Relaxed structures: CdSiP2

The amount of Zn in CdSiP2 was varied, by putting it in place of one Cd atom in cells of 40 and 16 atoms. In each cell the atoms and the lattice relaxed.

CdSiP2 (I-42d), relaxed in PBEsol+D3(BJ)+SOC (our DFT code):
{"group": "I-42d", "cell": {"a": 5.593, "c": 10.394}, "sites": [["Cd", "4a", 0, 0, 0], ["P", "8d", 0.2081, 0.75, 0.625], ["Si", "4b", 0, 0, 0.5]]}

CdSiP2 (I-42d), relaxed in r2SCAN+D3(BJ)-ATM (our DFT code):
{"group": "I-42d", "cell": {"a": 5.674, "c": 10.438}, "sites": [["Cd", "4a", 0, 0, 0], ["P", "8d", 0.2042, 0.75, 0.625], ["Si", "4b", 0, 0, 0.5]]}

CdSiP2 (I-42d), relaxed in HISS (our DFT code):
{"group": "I-42d", "cell": {"a": 5.663, "c": 10.456}, "sites": [["Cd", "4a", 0, 0, 0], ["P", "8d", 0.2032, 0.75, 0.625], ["Si", "4b", 0, 0, 0.5]]}

Zn substituting for Cd in CdSiP2 (I-42d), 10% Zn, relaxed in HSE06 (our DFT code):
{"group": "I-4", "cell": {"a": 12.659, "c": 10.496}, "sites": [["Cd", "2a", 0, 0, 0], ["Cd", "8g", 0.0984, 0.1987, 0.2494], ["Cd", "8g", 0.1, 0.6985, 0.5025], ["P", "8g", 0.0305, 0.859, 0.6256], ["P", "8g", 0.038, 0.339, 0.8684], ["P", "8g", 0.0588, 0.3678, 0.3745], ["P", "8g", 0.0707, 0.8407, 0.1231], ["P", "8g", 0.2328, 0.2588, 0.6242], ["Si", "2b", 0, 0, 0.5], ["Si", "2c", 0, 0.5, 0.25], ["Si", "8g", 0.1, 0.6984, 0.9985], ["Si", "8g", 0.1006, 0.2026, 0.7503], ["Zn", "2d", 0, 0.5, 0.75]]}

Zn substituting for Cd in CdSiP2 (I-42d), 10% Zn, relaxed in PBEsol (GPAW):
{"group": "I-4", "cell": {"a": 12.545, "c": 10.525}, "sites": [["Cd", "2a", 0, 0, 0], ["Cd", "8g", 0.0982, 0.1985, 0.2495], ["Cd", "8g", 0.1, 0.6983, 0.5028], ["P", "8g", 0.0322, 0.858, 0.6256], ["P", "8g", 0.0386, 0.3414, 0.8679], ["P", "8g", 0.0579, 0.3659, 0.3745], ["P", "8g", 0.069, 0.8416, 0.123], ["P", "8g", 0.235, 0.2578, 0.624], ["Si", "2b", 0, 0, 0.5], ["Si", "2c", 0, 0.5, 0.25], ["Si", "8g", 0.0999, 0.6983, 0.9983], ["Si", "8g", 0.1008, 0.2028, 0.7503], ["Zn", "2d", 0, 0.5, 0.75]]}

Zn substituting for Cd in CdSiP2 (I-42d), 10% Zn, relaxed in r2SCAN (our DFT code):
{"group": "I-4", "cell": {"a": 12.653, "c": 10.498}, "sites": [["Cd", "2a", 0, 0, 0], ["Cd", "8g", 0.0981, 0.1985, 0.2493], ["Cd", "8g", 0.1, 0.6984, 0.5025], ["P", "8g", 0.0306, 0.8588, 0.6256], ["P", "8g", 0.0378, 0.34, 0.868], ["P", "8g", 0.0587, 0.3675, 0.3744], ["P", "8g", 0.0708, 0.8408, 0.1229], ["P", "8g", 0.2331, 0.2587, 0.6242], ["Si", "2b", 0, 0, 0.5], ["Si", "2c", 0, 0.5, 0.25], ["Si", "8g", 0.1, 0.6981, 0.9984], ["Si", "8g", 0.1006, 0.2029, 0.7504], ["Zn", "2d", 0, 0.5, 0.75]]}

Zn substituting for Cd in CdSiP2 (I-42d), 10% Zn, relaxed in PBEsol+D3(BJ)+SOC (our DFT code):
{"group": "I-4", "cell": {"a": 12.433, "c": 10.406}, "sites": [["Cd", "2a", 0, 0, 0], ["Cd", "8g", 0.098, 0.1982, 0.2495], ["Cd", "8g", 0.1001, 0.6982, 0.5029], ["P", "8g", 0.032, 0.8579, 0.6256], ["P", "8g", 0.0385, 0.3418, 0.8676], ["P", "8g", 0.0578, 0.3658, 0.3745], ["P", "8g", 0.0692, 0.8416, 0.1229], ["P", "8g", 0.2352, 0.2579, 0.6241], ["Si", "2b", 0, 0, 0.5], ["Si", "2c", 0, 0.5, 0.25], ["Si", "8g", 0.0998, 0.6982, 0.9983], ["Si", "8g", 0.1009, 0.2031, 0.7505], ["Zn", "2d", 0, 0.5, 0.75]]}

Zn substituting for Cd in CdSiP2 (I-42d), 10% Zn, relaxed in r2SCAN+D3(BJ)-ATM (our DFT code):
{"group": "I-4", "cell": {"a": 12.606, "c": 10.456}, "sites": [["Cd", "2a", 0, 0, 0], ["Cd", "8g", 0.0981, 0.1984, 0.2493], ["Cd", "8g", 0.1001, 0.6984, 0.5026], ["P", "8g", 0.0307, 0.8587, 0.6256], ["P", "8g", 0.0378, 0.3402, 0.8679], ["P", "8g", 0.0586, 0.3674, 0.3744], ["P", "8g", 0.0707, 0.8409, 0.1228], ["P", "8g", 0.2333, 0.2587, 0.6242], ["Si", "2b", 0, 0, 0.5], ["Si", "2c", 0, 0.5, 0.25], ["Si", "8g", 0.1, 0.6981, 0.9984], ["Si", "8g", 0.1006, 0.203, 0.7504], ["Zn", "2d", 0, 0.5, 0.75]]}

Zn substituting for Cd in CdSiP2 (I-42d), 10% Zn, relaxed in HISS (our DFT code):
{"group": "I-4", "cell": {"a": 12.593, "c": 10.464}, "sites": [["Cd", "2a", 0, 0, 0], ["Cd", "8g", 0.0984, 0.1987, 0.2494], ["Cd", "8g", 0.0999, 0.6986, 0.5023], ["P", "8g", 0.0306, 0.859, 0.6256], ["P", "8g", 0.0381, 0.339, 0.8685], ["P", "8g", 0.0588, 0.3678, 0.3745], ["P", "8g", 0.0707, 0.8407, 0.1231], ["P", "8g", 0.2327, 0.2589, 0.6242], ["Si", "2b", 0, 0, 0.5], ["Si", "2c", 0, 0.5, 0.25], ["Si", "8g", 0.1, 0.6983, 0.9985], ["Si", "8g", 0.1006, 0.2026, 0.7503], ["Zn", "2d", 0, 0.5, 0.75]]}

Zn substituting for Cd in CdSiP2 (I-42d), 10% Zn, relaxed in LDA (CP2K):
{"group": "I-4", "cell": {"a": 12.46, "c": 10.455}, "sites": [["Cd", "2a", 0, 0, 0], ["Cd", "8g", 0.0981, 0.1984, 0.2494], ["Cd", "8g", 0.1001, 0.6984, 0.5026], ["P", "8g", 0.0316, 0.8582, 0.6256], ["P", "8g", 0.0384, 0.3415, 0.8676], ["P", "8g", 0.0581, 0.3663, 0.3745], ["P", "8g", 0.0695, 0.8413, 0.1229], ["P", "8g", 0.2345, 0.2582, 0.6241], ["Si", "2b", 0, 0, 0.5], ["Si", "2c", 0, 0.5, 0.25], ["Si", "8g", 0.0998, 0.6981, 0.9983], ["Si", "8g", 0.1008, 0.203, 0.7504], ["Zn", "2d", 0, 0.5, 0.75]]}

Zn substituting for Cd in CdSiP2 (I-42d), 25% Zn, relaxed in HSE06 (our DFT code):
16
Lattice="-2.8078 2.8088 -5.2497 2.8078 -2.8088 -5.2497 -5.6189 -5.6209 0" pbc="T T T"
Zn -5.618 -2.811 -7.868
Si -2.809 -0.001 -7.86
P -4.264 -4.42 -6.633
P -1.397 -1.158 -6.541
Cd -2.815 -8.391 -5.25
Si -5.601 -5.6 -5.25
Cd -2.806 -2.849 -5.25
Si -5.635 -0.022 -5.25
P -1.202 -4.281 -3.874
P -6.776 -4.207 -3.949
P -4.46 -1.416 -3.949
P 1.2 -1.339 -3.874
Si -5.618 -2.811 -2.638
Cd -2.809 -0.001 -2.634
P -4.165 -4.012 -1.383
P -1.412 -1.653 -1.291

Zn substituting for Cd in CdSiP2 (I-42d), 25% Zn, relaxed in PBEsol (GPAW):
16
Lattice="-2.7829 2.7841 -5.2593 2.7829 -2.7841 -5.2593 -5.5695 -5.5721 0" pbc="T T T"
Zn -5.569 -2.787 -7.883
Si -2.784 -0.001 -7.874
P -4.231 -4.352 -6.65
P -1.385 -1.174 -6.551
Cd -2.792 -8.311 -5.26
Si -5.551 -5.55 -5.26
Cd -2.779 -2.832 -5.26
Si -5.586 -0.024 -5.26
P -6.743 -4.169 -3.958
P -4.394 -1.405 -3.958
P -1.22 -4.25 -3.876
P 1.218 -1.32 -3.876
Si -5.569 -2.787 -2.643
Cd -2.784 -0.001 -2.638
P -4.123 -4.006 -1.391
P -1.4 -1.612 -1.292

Zn substituting for Cd in CdSiP2 (I-42d), 25% Zn, relaxed in r2SCAN (our DFT code):
16
Lattice="-2.8035 2.8049 -5.2528 2.8035 -2.8049 -5.2528 -5.611 -5.6137 0" pbc="T T T"
Zn -5.61 -2.808 -7.874
Si -2.805 -0.001 -7.863
P -4.262 -4.404 -6.643
P -1.394 -1.159 -6.543
Cd -2.813 -8.377 -5.254
Si -5.592 -5.589 -5.253
Cd -2.8 -2.849 -5.254
Si -5.628 -0.026 -5.253
P -6.77 -4.2 -3.952
P -4.45 -1.415 -3.952
P -1.209 -4.282 -3.872
P 1.207 -1.33 -3.872
Si -5.61 -2.808 -2.641
Cd -2.805 -0.001 -2.635
P -4.154 -4.016 -1.39
P -1.412 -1.648 -1.29

Zn substituting for Cd in CdSiP2 (I-42d), 25% Zn, relaxed in PBEsol+D3(BJ)+SOC (our DFT code):
16
Lattice="-2.7569 2.7583 -5.2015 2.7569 -2.7583 -5.2015 -5.5182 -5.521 0" pbc="T T T"
Zn -5.517 -2.762 -7.794
Si -2.758 -0.001 -7.788
P -4.195 -4.312 -6.581
P -1.372 -1.164 -6.478
Cd -2.77 -8.228 -5.203
Si -5.499 -5.499 -5.202
Cd -2.751 -2.811 -5.203
Si -5.535 -0.024 -5.202
P -6.682 -4.128 -3.917
P -4.352 -1.395 -3.917
P -1.209 -4.215 -3.828
P 1.207 -1.304 -3.828
Si -5.517 -2.762 -2.614
Cd -2.758 -0.001 -2.612
P -4.082 -3.97 -1.379
P -1.387 -1.596 -1.276

Zn substituting for Cd in CdSiP2 (I-42d), 25% Zn, relaxed in r2SCAN+D3(BJ)-ATM (our DFT code):
16
Lattice="-2.793 2.7943 -5.2325 2.793 -2.7943 -5.2325 -5.5901 -5.5928 0" pbc="T T T"
Zn -5.589 -2.797 -7.843
Si -2.794 -0.001 -7.833
P -4.247 -4.386 -6.618
P -1.389 -1.157 -6.517
Cd -2.804 -8.344 -5.234
Si -5.571 -5.569 -5.233
Cd -2.788 -2.84 -5.234
Si -5.607 -0.026 -5.233
P -1.206 -4.267 -3.855
P -6.747 -4.184 -3.937
P -4.431 -1.411 -3.937
P 1.204 -1.324 -3.855
Si -5.589 -2.797 -2.63
Cd -2.794 -0.001 -2.626
P -4.138 -4.003 -1.385
P -1.406 -1.64 -1.285

Zn substituting for Cd in CdSiP2 (I-42d), 25% Zn, relaxed in HISS (our DFT code):
16
Lattice="-2.7915 2.7926 -5.2386 2.7915 -2.7926 -5.2386 -5.5857 -5.5879 0" pbc="T T T"
Zn -5.585 -2.795 -7.853
Si -2.792 -0.001 -7.844
P -4.239 -4.392 -6.617
P -1.387 -1.15 -6.527
Cd -2.798 -8.345 -5.241
Si -5.567 -5.567 -5.239
Cd -2.789 -2.829 -5.241
Si -5.603 -0.023 -5.239
P -1.196 -4.254 -3.868
P -6.735 -4.182 -3.939
P -4.435 -1.408 -3.939
P 1.195 -1.332 -3.868
Si -5.585 -2.795 -2.631
Cd -2.792 -0.001 -2.629
P -4.14 -3.99 -1.378
P -1.406 -1.644 -1.289

Zn substituting for Cd in CdSiP2 (I-42d), 25% Zn, relaxed in LDA (CP2K):
16
Lattice="-2.7628 2.7645 -5.2235 2.7628 -2.7645 -5.2235 -5.5297 -5.5332 0" pbc="T T T"
Zn -5.529 -2.768 -7.827
Si -2.764 -0.001 -7.821
P -4.202 -4.324 -6.608
P -1.373 -1.157 -6.506
Cd -2.777 -8.254 -5.225
Si -5.509 -5.508 -5.224
Cd -2.755 -2.811 -5.225
Si -5.549 -0.027 -5.224
P -6.689 -4.138 -3.932
P -4.368 -1.397 -3.932
P -1.208 -4.225 -3.846
P 1.206 -1.306 -3.846
Si -5.529 -2.768 -2.625
Cd -2.764 -0.001 -2.62
P -4.092 -3.976 -1.384
P -1.392 -1.61 -1.283
